Relaxed structures: TeAsCl

Sheets with different numbers of (0001) layers were taken from layered TeAsCl, stacked as in the bulk. Each sheet stands free in vacuum, and its atoms and in-plane lattice relaxed.

TeAsCl (P3m1), relaxed in r2SCAN+D3(BJ) (our DFT code):
{"group": "P3m1", "cell": {"a": 3.892, "c": 6.114}, "sites": [["As", "1b", "1/3", "2/3", 0.004], ["Cl", "1a", 0, 0, 0.7338], ["Te", "1c", "2/3", "1/3", 0.2636]]}

TeAsCl (P3m1), relaxed in rVV10 (Quantum ESPRESSO):
{"group": "P3m1", "cell": {"a": 3.987, "c": 5.996}, "sites": [["As", "1b", "1/3", "2/3", 0.0058], ["Cl", "1a", 0, 0, 0.7204], ["Te", "1c", "2/3", "1/3", 0.2752]]}

A sheet of TeAsCl (P3m1), 1 layer, relaxed in r2SCAN+D3(BJ) (our DFT code):
3
Lattice="3.8904 0 0 -1.9452 3.3692 0 0 0 16.312" pbc="T T F"
Cl 1.945 1.123 6.609
As 0 0 8.149
Te 0 2.246 9.758

A sheet of TeAsCl (P3m1), 1 layer, relaxed in rVV10 (Quantum ESPRESSO):
3
Lattice="3.9641 0 0 -1.982 3.433 0 0 0 16.312" pbc="T T F"
Cl 1.982 1.144 6.58
As 0 0 8.143
Te 0 2.289 9.793

A sheet of TeAsCl (P3m1), 2 layers, relaxed in r2SCAN+D3(BJ) (our DFT code):
6
Lattice="3.8931 0 0 -1.9466 3.3715 0 0 0 22.3243" pbc="T T F"
Cl 1.947 1.124 6.458
As 0 0 7.999
Te 0 2.248 9.605
Cl 1.947 1.124 12.772
As 0 0 14.316
Te 0 2.248 15.919

A sheet of TeAsCl (P3m1), 2 layers, relaxed in rVV10 (Quantum ESPRESSO):
6
Lattice="3.9735 0 0 -1.9867 3.4411 0 0 0 22.3243" pbc="T T F"
Cl 1.987 1.147 6.482
As 0 0 8.046
Te 0 2.294 9.691
Cl 1.987 1.147 12.685
As 0 0 14.261
Te 0 2.294 15.902

A sheet of TeAsCl (P3m1), 3 layers, relaxed in r2SCAN+D3(BJ) (our DFT code):
9
Lattice="3.8958 0 0 -1.9479 3.3739 0 0 0 28.3366" pbc="T T F"
Cl 1.948 1.125 6.324
As 0 0 7.873
Te 0 2.249 9.475
Cl 1.948 1.125 12.606
As 0 0 14.172
Te 0 2.249 15.769
Cl 1.948 1.125 18.912
As 0 0 20.469
Te 0 2.249 22.059

A sheet of TeAsCl (P3m1), 3 layers, relaxed in rVV10 (Quantum ESPRESSO):
9
Lattice="3.9793 0 0 -1.9896 3.4461 0 0 0 28.3366" pbc="T T F"
Cl 1.99 1.149 6.403
As 0 0 7.977
Te 0 2.297 9.615
Cl 1.99 1.149 12.568
As 0 0 14.171
Te 0 2.297 15.804
Cl 1.99 1.149 18.771
As 0 0 20.361
Te 0 2.297 21.987
